Relaxed structures: LiCa2Mg

In LiCa2Mg, one Ca atom in 16 was replaced by Sr or Zr. All runs used one cell of 32 atoms, in which the atoms and the lattice relaxed.

LiCa2Mg (Fm-3m), relaxed in PBE (VASP):
{"group": "Fm-3m", "cell": {"a": 7.953}, "sites": [["Ca", "8c", 0.25, 0.25, 0.25], ["Li", "4b", 0, 0, 0.5], ["Mg", "4a", 0, 0, 0]]}

Sr substituting for Ca in LiCa2Mg (Fm-3m), 1 in 16, relaxed in PBE (VASP):
{"group": "F-43m", "cell": {"a": 15.965}, "sites": [["Ca", "4a", 0, 0, 0], ["Ca", "4b", 0, 0, 0.5], ["Ca", "4c", 0.25, 0.25, 0.25], ["Ca", "24f", 0, 0, 0.2497], ["Ca", "24g", 0.0014, 0.25, 0.25], ["Li", "16e", 0.1224, 0.1224, 0.8776], ["Li", "16e", 0.1245, 0.1245, 0.3755], ["Mg", "16e", 0.1228, 0.1228, 0.6228], ["Mg", "16e", 0.1246, 0.1246, 0.1246], ["Sr", "4d", 0.25, 0.25, 0.75]]}

Zr substituting for Ca in LiCa2Mg (Fm-3m), 1 in 16, relaxed in PBE (VASP):
{"group": "F-43m", "cell": {"a": 15.744}, "sites": [["Ca", "4a", 0, 0, 0], ["Ca", "4b", 0, 0, 0.5], ["Ca", "4c", 0.25, 0.25, 0.25], ["Ca", "24f", 0, 0, 0.2508], ["Ca", "24g", 0.0046, 0.25, 0.75], ["Li", "16e", 0.1273, 0.1273, 0.3727], ["Li", "16e", 0.1325, 0.1325, 0.8675], ["Mg", "16e", 0.1263, 0.1263, 0.1263], ["Mg", "16e", 0.1327, 0.1327, 0.6327], ["Zr", "4d", 0.25, 0.25, 0.75]]}
